Relaxed structures: Pt2Se3Te

Sheets with different numbers of (001) layers were taken from layered Pt2Se3Te, stacked as in the bulk. Indices refer to the conventional cell of the ordered crystal (P2/m). On the hexagonal axes of the simpler crystal in which Se and Te aren't told apart, (001) is of the type {0001}. Each sheet stands free in vacuum, and its atoms and in-plane lattice relaxed.

A sheet of Pt2Se3Te (P2/m), 1 layer, relaxed in r2SCAN+rVV10:
12
Lattice="6.5232 0 0 0 3.7714 0 0 0 21.157" pbc="T T F"
Se 5.519 1.886 6.309
Se 2.226 0 6.405
Pt 0.04 0 7.681
Pt 3.353 1.886 7.666
Se 4.41 0 8.931
Te 1.158 1.886 9.132
Te 5.366 1.886 12.025
Se 2.114 0 12.226
Pt 6.483 0 13.476
Pt 3.171 1.886 13.491
Se 4.297 0 14.752
Se 1.004 1.886 14.848

A sheet of Pt2Se3Te (P2/m), 1 layer, relaxed in rVV10:
12
Lattice="6.676 0 0 0 3.8606 0 0 0 21.157" pbc="T T F"
Se 5.649 1.93 6.36
Se 2.275 0 6.454
Pt 3.43 1.93 7.738
Pt 0.041 0 7.756
Se 4.51 0 9.024
Te 1.185 1.93 9.226
Te 5.491 1.93 11.931
Se 2.166 0 12.133
Pt 6.635 0 13.401
Pt 3.246 1.93 13.419
Se 4.401 0 14.703
Se 1.027 1.93 14.797

A sheet of Pt2Se3Te (P2/m), 2 layers, relaxed in r2SCAN+rVV10:
24
Lattice="6.5574 0 0 0 3.7896 0 0 0 31.6462" pbc="T T F"
Se 5.54 1.895 6.244
Se 2.228 0 6.34
Pt 0.031 0 7.609
Pt 3.361 1.895 7.593
Se 4.424 0 8.847
Te 1.155 1.895 9.047
Te 5.388 1.895 11.825
Se 2.118 0 12.026
Pt 6.508 0 13.281
Pt 3.182 1.895 13.291
Se 4.308 0 14.533
Se 1.008 1.895 14.624
Se 5.397 1.895 17.022
Se 2.097 0 17.113
Pt 6.454 0 18.365
Pt 3.223 1.895 18.356
Se 4.288 0 19.62
Te 1.017 1.895 19.822
Te 5.251 1.895 22.599
Se 1.981 0 22.799
Pt 6.374 0 24.037
Pt 3.044 1.895 24.053
Se 4.177 0 25.306
Se 0.866 1.895 25.402

A sheet of Pt2Se3Te (P2/m), 2 layers, relaxed in rVV10:
24
Lattice="6.7194 0 0 0 3.8825 0 0 0 31.6462" pbc="T T F"
Se 5.677 1.941 6.379
Se 2.283 0 6.471
Pt 3.445 1.941 7.747
Pt 0.034 0 7.763
Se 4.535 0 9.019
Te 1.185 1.941 9.218
Te 5.518 1.941 11.813
Se 2.171 0 12.013
Pt 6.668 0 13.285
Pt 3.261 1.941 13.297
Se 4.415 0 14.565
Se 1.032 1.941 14.651
Se 5.532 1.941 16.995
Se 2.148 0 17.081
Pt 3.303 1.941 18.349
Pt 6.615 0 18.361
Se 4.392 0 19.633
Te 1.045 1.941 19.833
Te 5.379 1.941 22.428
Se 2.029 0 22.627
Pt 6.529 0 23.883
Pt 3.118 1.941 23.899
Se 4.28 0 25.175
Se 0.887 1.941 25.268
